Relaxed structures: TiSi2O6

Biaxial strain was applied to TiSi2O6 in the (100) plane. Positive strain is tensile. Indices refer to the conventional cell of the ordered crystal (C2). The atoms and the rest of the lattice relaxed, so that the only stress is the imposed one.

TiSi2O6 (C2), relaxed in PBE (SIESTA):
{"group": "C2", "cell": {"a": 9.389, "b": 4.924, "c": 5.663, "beta": 91.0}, "sites": [["O", "4c", 0.0905, 0.3301, 0.2147], ["O", "4c", 0.1296, 0.7556, 0.8484], ["O", "4c", 0.2226, 0.9109, 0.4219], ["Si", "4c", 0.2399, 0.2301, 0.3404], ["Ti", "2a", 0, 0.5466, 0]]}

TiSi2O6 (C2), -1% biaxial strain in the (100) plane, relaxed in PBEsol (VASP):
{"group": "C2", "cell": {"a": 9.428, "b": 4.915, "c": 5.63, "beta": 91.5}, "sites": [["O", "4c", 0.0965, 0.3311, 0.2073], ["O", "4c", 0.1264, 0.7493, 0.8423], ["O", "4c", 0.2232, 0.9165, 0.426], ["Si", "4c", 0.2424, 0.2304, 0.3398], ["Ti", "2a", 0, 0.5456, 0]]}

TiSi2O6 (C2), -1% biaxial strain in the (100) plane, relaxed in r2SCAN (our DFT code):
{"group": "C2", "cell": {"a": 9.346, "b": 4.853, "c": 5.574, "beta": 91.18}, "sites": [["O", "4c", 0.0907, 0.331, 0.2164], ["O", "4c", 0.1321, 0.7553, 0.8496], ["O", "4c", 0.2235, 0.9104, 0.4228], ["Si", "4c", 0.2393, 0.2286, 0.3398], ["Ti", "2a", 0, 0.5492, 0]]}

TiSi2O6 (C2), -1% biaxial strain in the (100) plane, relaxed in PBE (SIESTA):
{"group": "C2", "cell": {"a": 9.43, "b": 4.87, "c": 5.609, "beta": 91.08}, "sites": [["O", "4c", 0.0902, 0.3307, 0.2157], ["O", "4c", 0.1301, 0.7617, 0.849], ["O", "4c", 0.2239, 0.9036, 0.4156], ["Si", "4c", 0.2396, 0.2285, 0.3396], ["Ti", "2a", 0, 0.5509, 0]]}

TiSi2O6 (C2), +1% biaxial strain in the (100) plane, relaxed in PBEsol (VASP):
{"group": "C2", "cell": {"a": 9.376, "b": 5.014, "c": 5.744, "beta": 91.2}, "sites": [["O", "4c", 0.0993, 0.3275, 0.2021], ["O", "4c", 0.1235, 0.7354, 0.8383], ["O", "4c", 0.2211, 0.9349, 0.4419], ["Si", "4c", 0.2439, 0.2348, 0.3411], ["Ti", "2a", 0, 0.5348, 0]]}

TiSi2O6 (C2), +1% biaxial strain in the (100) plane, relaxed in r2SCAN (our DFT code):
{"group": "C2", "cell": {"a": 9.282, "b": 4.951, "c": 5.686, "beta": 90.92}, "sites": [["O", "4c", 0.0922, 0.3286, 0.2131], ["O", "4c", 0.1303, 0.7426, 0.847], ["O", "4c", 0.2215, 0.9265, 0.4368], ["Si", "4c", 0.2403, 0.2325, 0.3413], ["Ti", "2a", 0, 0.5396, 0]]}

TiSi2O6 (C2), +1% biaxial strain in the (100) plane, relaxed in PBE (SIESTA):
{"group": "C2", "cell": {"a": 9.352, "b": 4.968, "c": 5.723, "beta": 90.93}, "sites": [["O", "4c", 0.0913, 0.3293, 0.213], ["O", "4c", 0.1287, 0.7499, 0.847], ["O", "4c", 0.2216, 0.9179, 0.428], ["Si", "4c", 0.2404, 0.2317, 0.3412], ["Ti", "2a", 0, 0.5425, 0]]}

TiSi2O6 (C2), +2% biaxial strain in the (100) plane, relaxed in PBEsol (VASP):
{"group": "C2", "cell": {"a": 9.353, "b": 5.064, "c": 5.8, "beta": 91.02}, "sites": [["O", "4c", 0.1013, 0.3246, 0.1985], ["O", "4c", 0.1214, 0.7276, 0.8352], ["O", "4c", 0.2201, 0.946, 0.4517], ["Si", "4c", 0.245, 0.2375, 0.3416], ["Ti", "2a", 0, 0.5285, 0]]}

TiSi2O6 (C2), +2% biaxial strain in the (100) plane, relaxed in r2SCAN (our DFT code):
{"group": "C2", "cell": {"a": 9.258, "b": 5.0, "c": 5.743, "beta": 90.78}, "sites": [["O", "4c", 0.0936, 0.3268, 0.2105], ["O", "4c", 0.1289, 0.7359, 0.8448], ["O", "4c", 0.2207, 0.9356, 0.4446], ["Si", "4c", 0.2411, 0.2346, 0.3419], ["Ti", "2a", 0, 0.5343, 0]]}

TiSi2O6 (C2), +2% biaxial strain in the (100) plane, relaxed in PBE (SIESTA):
{"group": "C2", "cell": {"a": 9.326, "b": 5.017, "c": 5.779, "beta": 90.85}, "sites": [["O", "4c", 0.0926, 0.3279, 0.2106], ["O", "4c", 0.1275, 0.7433, 0.8451], ["O", "4c", 0.2204, 0.9262, 0.4353], ["Si", "4c", 0.2412, 0.2336, 0.3418], ["Ti", "2a", 0, 0.5378, 0]]}

TiSi2O6 (C2), +2% biaxial strain in the (100) plane, other dimensions held, relaxed in PBEsol (VASP):
{"group": "C2", "cell": {"a": 9.402, "b": 5.064, "c": 5.8, "beta": 91.43}, "sites": [["O", "4c", 0.1049, 0.3251, 0.1938], ["O", "4c", 0.1186, 0.7268, 0.8305], ["O", "4c", 0.2205, 0.9461, 0.4507], ["Si", "4c", 0.2468, 0.2375, 0.3414], ["Ti", "2a", 0, 0.5291, 0]]}

TiSi2O6 (C2), +2% biaxial strain in the (100) plane, other dimensions held, relaxed in r2SCAN (our DFT code):
{"group": "C2", "cell": {"a": 9.328, "b": 5.0, "c": 5.743, "beta": 91.2}, "sites": [["O", "4c", 0.0981, 0.3269, 0.2047], ["O", "4c", 0.1252, 0.7353, 0.839], ["O", "4c", 0.2215, 0.9357, 0.4434], ["Si", "4c", 0.2433, 0.2347, 0.3416], ["Ti", "2a", 0, 0.5349, 0]]}

TiSi2O6 (C2), +2% biaxial strain in the (100) plane, other dimensions held, relaxed in PBE (SIESTA):
{"group": "C2", "cell": {"a": 9.415, "b": 5.017, "c": 5.779, "beta": 91.15}, "sites": [["O", "4c", 0.097, 0.3278, 0.205], ["O", "4c", 0.1243, 0.7421, 0.8403], ["O", "4c", 0.2211, 0.9271, 0.435], ["Si", "4c", 0.2431, 0.234, 0.3411], ["Ti", "2a", 0, 0.5378, 0]]}
